Relaxed structures: WSnS2Te2

In WSnS2Te2, one S atom in 8 (site 1 of 4) was replaced by Se or Bi. All runs used one cell of 24 atoms, in which the atoms and the lattice relaxed.

WSnS2Te2 (P1), relaxed in r2SCAN+D3(BJ) (our DFT code):
24
Lattice="0.0001 7.1864 -0.0003 1.5852 -3.593 -6.1405 -13.3176 -1.7968 -0.1604" pbc="T T T"
Sn -3.587 -1.796 -6.087
Sn -3.587 1.797 -6.087
S -9.103 -3.593 -4.761
S -9.103 0 -4.761
S -2.423 0 -4.696
S -2.423 3.593 -4.696
Te -5.983 -1.797 -4.519
Te -5.983 1.796 -4.519
W -10.522 -1.795 -3.699
W -10.522 1.798 -3.699
Te 0.749 -1.796 -3.418
Te 0.749 1.798 -3.418
Sn -4.353 0.001 -3.014
Sn -4.352 3.595 -3.015
S -9.353 -1.797 -1.564
S -9.353 1.796 -1.565
Te -2.736 1.796 -1.489
Te -2.736 5.389 -1.489
W -10.984 -0.001 -1.42
S -6.291 0 -1.353
W -10.984 3.592 -1.42
S -6.291 3.593 -1.353
Te -12.865 -1.797 -0.331
Te -12.865 1.796 -0.331

WSnS2Te2 (P1), relaxed in rVV10 (our DFT code):
24
Lattice="0.001 7.2286 -0.0002 1.6145 -3.6139 -6.2884 -13.3923 -1.809 -0.1191" pbc="T T T"
Sn -3.589 -1.807 -6.225
Sn -3.589 1.808 -6.225
S -9.132 -3.617 -4.819
S -9.131 -0.002 -4.819
S -2.374 0 -4.802
S -2.373 3.615 -4.802
Te -6.068 -1.807 -4.654
Te -6.068 1.807 -4.654
W -10.575 -1.807 -3.739
W -10.575 1.807 -3.739
Te 0.718 -1.806 -3.499
Te 0.719 1.808 -3.499
Sn -4.348 0 -3.075
Sn -4.347 3.614 -3.075
S -9.386 -1.81 -1.563
S -9.386 1.804 -1.564
Te -2.656 1.806 -1.456
Te -2.655 5.42 -1.456
W -11.044 -0.003 -1.43
S -6.35 0 -1.387
W -11.043 3.611 -1.43
S -6.35 3.614 -1.387
Te -12.96 -1.809 -0.283
Te -12.959 1.805 -0.283

WSnS2Te2 (P1), relaxed in optPBE-vdW (VASP):
24
Lattice="0.0006 7.1933 0 1.5849 -3.5965 -6.2606 -13.7039 -1.7995 -0.2634" pbc="T T T"
Sn -3.728 -1.798 -6.231
Sn -3.728 1.799 -6.231
S -9.419 -3.599 -4.945
S -9.419 -0.002 -4.945
S -2.523 0.001 -4.815
S -2.523 3.597 -4.815
Te -6.202 -1.797 -4.671
Te -6.202 1.799 -4.671
W -10.862 -1.799 -3.872
W -10.862 1.797 -3.872
Te 0.753 -1.798 -3.473
Te 0.753 1.798 -3.473
Sn -4.494 0.001 -3.101
Sn -4.494 3.598 -3.101
S -9.664 -1.801 -1.706
S -9.664 1.795 -1.706
W -11.32 -0.003 -1.567
W -11.319 3.594 -1.567
Te -2.799 1.798 -1.505
Te -2.799 5.395 -1.505
S -6.47 0 -1.404
S -6.47 3.597 -1.404
Te -13.232 -1.8 -0.42
Te -13.231 1.796 -0.42

WSnS2Te2 (P1), relaxed in HSE06+D3(BJ) (our DFT code):
24
Lattice="-0.0031 7.0808 -0.0012 1.5708 -3.54 -6.0183 -12.7382 -1.7644 -0.0423" pbc="T T T"
Sn -3.384 -1.768 -5.939
Sn -3.386 1.773 -5.939
S -8.638 -3.534 -4.594
S -8.64 0.006 -4.595
S -2.197 0.003 -4.577
S -2.199 3.543 -4.577
Te -5.748 -1.77 -4.383
Te -5.75 1.77 -4.383
W -10.055 -1.764 -3.509
W -10.057 1.777 -3.509
Te 0.651 -1.77 -3.36
Te 0.65 1.77 -3.361
Sn -4.102 0.005 -2.918
Sn -4.104 3.546 -2.919
S -8.864 -1.765 -1.41
S -8.866 1.775 -1.411
Te -2.5 1.771 -1.405
Te -2.501 5.312 -1.406
W -10.503 0.005 -1.263
S -6.055 0.001 -1.32
W -10.505 3.545 -1.263
S -6.057 3.542 -1.32
Te -12.378 -1.765 -0.207
Te -12.379 1.775 -0.207

Se substituting for S (site 1 of 4) in WSnS2Te2 (P1), 1 in 8, relaxed in r2SCAN+D3(BJ) (our DFT code):
24
Lattice="-0.0003 7.2051 -0.0001 1.5762 -3.6025 -6.1702 -13.3308 -1.8009 -0.1837" pbc="T T T"
Sn -3.622 -1.79 -6.164
Sn -3.623 1.791 -6.164
S -9.122 -3.605 -4.772
S -9.125 0.003 -4.774
S -2.449 0 -4.773
Se -2.309 3.603 -4.73
Te -6.002 -1.783 -4.568
Te -6.003 1.783 -4.567
W -10.528 -1.799 -3.711
W -10.536 1.802 -3.709
Te 0.756 -1.795 -3.4
Te 0.755 1.797 -3.4
Sn -4.345 0 -3.058
Sn -4.396 3.603 -3.064
S -9.37 -1.801 -1.569
S -9.376 1.8 -1.57
Te -2.755 1.824 -1.533
Te -2.756 5.381 -1.533
W -11 -0.004 -1.423
S -6.301 0 -1.401
W -10.999 3.606 -1.422
S -6.327 3.602 -1.395
Te -12.876 -1.801 -0.326
Te -12.87 1.801 -0.323

Se substituting for S (site 1 of 4) in WSnS2Te2 (P1), 1 in 8, relaxed in rVV10 (our DFT code):
24
Lattice="0.0012 7.2434 -0.0001 1.6138 -3.6213 -6.3111 -13.4264 -1.8132 -0.1292" pbc="T T T"
Sn -3.638 -1.797 -6.295
Sn -3.64 1.798 -6.295
S -2.401 0.001 -4.869
S -9.152 -3.628 -4.813
S -9.167 0.001 -4.809
Se -2.257 3.621 -4.828
Te -6.092 -1.759 -4.69
Te -6.095 1.76 -4.69
W -10.591 -1.825 -3.735
W -10.601 1.823 -3.733
Te 0.727 -1.803 -3.48
Te 0.741 1.806 -3.484
Sn -4.301 0 -3.086
Sn -4.427 3.621 -3.141
S -9.423 1.807 -1.553
S -9.417 -1.815 -1.549
Te -2.673 1.876 -1.482
Te -2.675 5.365 -1.481
W -11.071 -0.009 -1.42
S -6.37 0.001 -1.439
W -11.076 3.622 -1.416
S -6.402 3.621 -1.437
Te -12.991 -1.81 -0.272
Te -12.978 1.805 -0.262

Se substituting for S (site 1 of 4) in WSnS2Te2 (P1), 1 in 8, relaxed in optPBE-vdW (VASP):
24
Lattice="0.0004 7.2156 0.0001 1.583 -3.6077 -6.2845 -13.7329 -1.8049 -0.2743" pbc="T T T"
Sn -3.772 -1.791 -6.29
Sn -3.773 1.791 -6.291
S -9.441 -3.611 -4.945
S -9.448 0.001 -4.948
S -2.552 0.001 -4.872
Se -2.403 3.608 -4.83
Te -6.225 -1.762 -4.7
Te -6.226 1.763 -4.7
W -10.877 -1.807 -3.878
W -10.884 1.806 -3.876
Te 0.766 -1.8 -3.465
Te 0.768 1.8 -3.467
Sn -4.561 3.608 -3.151
Sn -4.466 0.001 -3.111
S -9.691 -1.806 -1.703
S -9.695 1.801 -1.705
W -11.344 -0.005 -1.568
W -11.345 3.608 -1.565
Te -2.822 1.856 -1.531
Te -2.823 5.359 -1.531
S -6.49 0.001 -1.44
S -6.516 3.608 -1.441
Te -13.252 -1.804 -0.417
Te -13.246 1.801 -0.411

Se substituting for S (site 1 of 4) in WSnS2Te2 (P1), 1 in 8, relaxed in HSE06+D3(BJ) (our DFT code):
24
Lattice="-0.0022 7.1062 -0.0006 1.5675 -3.553 -6.0379 -12.7552 -1.7727 -0.0535" pbc="T T T"
Sn -3.427 -1.765 -6.005
Sn -3.429 1.768 -6.005
S -8.65 -3.554 -4.591
S -8.661 0.009 -4.593
S -2.222 0.002 -4.646
Se -2.094 3.555 -4.604
Te -5.762 -1.755 -4.414
Te -5.765 1.757 -4.412
W -10.055 -1.776 -3.501
W -10.071 1.786 -3.499
Te 0.665 -1.767 -3.337
Te 0.666 1.767 -3.338
Sn -4.084 0.001 -2.951
Sn -4.147 3.554 -2.958
S -8.876 -1.771 -1.395
S -6.068 0.001 -1.376
S -8.885 1.777 -1.399
Te -2.522 1.804 -1.437
S -6.099 3.554 -1.364
Te -2.525 5.305 -1.44
W -10.515 -0.002 -1.248
W -10.514 3.56 -1.249
Te -12.395 -1.773 -0.192
Te -12.384 1.779 -0.185
